Relaxed structures: Se

Shear strain was applied to pure Se between [1-100] and [0001]. The strain is the decrease of the right angle between them, in hundredths of a radian. Only the atoms relaxed in the strained cells.

Se (P3221), +2.25% shear strain between [1-100] and [0001], relaxed in PBE+D3(BJ) (GPAW):
{"group": "C2", "cell": {"a": 6.998, "b": 4.04, "c": 5.136, "beta": 91.29}, "sites": [["Se", "2a", 0, 0.2521, 0], ["Se", "4c", 0.1234, 0.874, 0.3356]]}

Se (P3221), +4.5% shear strain between [1-100] and [0001], relaxed in PBE+D3(BJ) (GPAW):
{"group": "C2", "cell": {"a": 6.999, "b": 4.04, "c": 5.137, "beta": 92.58}, "sites": [["Se", "2a", 0, 0.2546, 0], ["Se", "4c", 0.122, 0.8727, 0.3376]]}

Se (P3221), +6.75% shear strain between [1-100] and [0001], relaxed in PBE+D3(BJ) (GPAW):
{"group": "C2", "cell": {"a": 7.001, "b": 4.04, "c": 5.138, "beta": 93.87}, "sites": [["Se", "2a", 0, 0.2573, 0], ["Se", "4c", 0.1204, 0.8713, 0.3397]]}
